Relaxed structures: CoPt2Ni

In CoPt2Ni, a fraction x of the Ni atoms was replaced by Pd. Every composition used one cell of 12 atoms with 3 of these sites, and the atoms and the lattice relaxed.

CoPt2Ni (P-1), spin-polarized, relaxed in PBEsol:
{"group": "P-1", "cell": {"a": 2.672, "b": 4.492, "c": 4.637, "alpha": 110.25, "beta": 90.08, "gamma": 90.04}, "sites": [["Co", "1a", 0, 0, 0], ["Ni", "1f", 0.5, 0, 0.5], ["Pt", "1e", 0.5, 0.5, 0], ["Pt", "1g", 0, 0.5, 0.5]]}

CoPt2Ni (P-1), spin-polarized, relaxed in r2SCAN:
{"group": "P-1", "cell": {"a": 2.706, "b": 4.54, "c": 4.669, "alpha": 69.93, "beta": 89.9, "gamma": 89.96}, "sites": [["Co", "1a", 0, 0, 0], ["Ni", "1f", 0.5, 0, 0.5], ["Pt", "1e", 0.5, 0.5, 0], ["Pt", "1g", 0, 0.5, 0.5]]}

CoPt2Ni (P-1), spin-polarized, relaxed in HSE06:
{"group": "P-1", "cell": {"a": 2.71, "b": 4.6, "c": 4.676, "alpha": 109.85, "beta": 90.09, "gamma": 90.03}, "sites": [["Co", "1a", 0, 0, 0], ["Ni", "1f", 0.5, 0, 0.5], ["Pt", "1e", 0.5, 0.5, 0], ["Pt", "1g", 0, 0.5, 0.5]]}

Co3Pt6Ni2Pd (P-1), spin-polarized, relaxed in r2SCAN:
{"group": "P-1", "cell": {"a": 5.362, "b": 5.41, "c": 5.986, "alpha": 77.03, "beta": 78.26, "gamma": 89.82}, "sites": [["Co", "1a", 0, 0, 0], ["Co", "2i", 0.3337, 0.3293, 0.6669], ["Ni", "2i", 0.3328, 0.8367, 0.6678], ["Pd", "1c", 0, 0.5, 0], ["Pt", "1d", 0.5, 0, 0], ["Pt", "1e", 0.5, 0.5, 0], ["Pt", "2i", 0.1734, 0.6663, 0.3406], ["Pt", "2i", 0.1734, 0.163, 0.3396]]}

Co3Pt6Ni2Pd (P-1), spin-polarized, relaxed in HSE06:
{"group": "P-1", "cell": {"a": 5.412, "b": 5.427, "c": 6.029, "alpha": 77.17, "beta": 77.77, "gamma": 89.97}, "sites": [["Co", "1a", 0, 0, 0], ["Co", "2i", 0.3317, 0.3307, 0.6686], ["Ni", "2i", 0.3328, 0.8375, 0.6674], ["Pd", "1c", 0, 0.5, 0], ["Pt", "1d", 0.5, 0, 0], ["Pt", "1e", 0.5, 0.5, 0], ["Pt", "2i", 0.1733, 0.1648, 0.3386], ["Pt", "2i", 0.1737, 0.6659, 0.3397]]}

Co3Pt6NiPd2 (P-1), spin-polarized, relaxed in r2SCAN:
{"group": "P-1", "cell": {"a": 5.415, "b": 5.425, "c": 6.061, "alpha": 77.24, "beta": 77.64, "gamma": 89.65}, "sites": [["Co", "1b", 0, 0, 0.5], ["Co", "2i", 0.3324, 0.3346, 0.1685], ["Ni", "1g", 0, 0.5, 0.5], ["Pd", "2i", 0.3322, 0.8287, 0.1666], ["Pt", "1f", 0.5, 0, 0.5], ["Pt", "1h", 0.5, 0.5, 0.5], ["Pt", "2i", 0.1592, 0.6672, 0.8265], ["Pt", "2i", 0.1636, 0.1701, 0.8279]]}

CoPt2Pd (P-1), spin-polarized, relaxed in PBEsol:
{"group": "P-1", "cell": {"a": 2.713, "b": 4.675, "c": 4.683, "alpha": 109.49, "beta": 90.1, "gamma": 90.12}, "sites": [["Co", "1a", 0, 0, 0], ["Pd", "1e", 0.5, 0.5, 0], ["Pt", "1f", 0.5, 0, 0.5], ["Pt", "1g", 0, 0.5, 0.5]]}
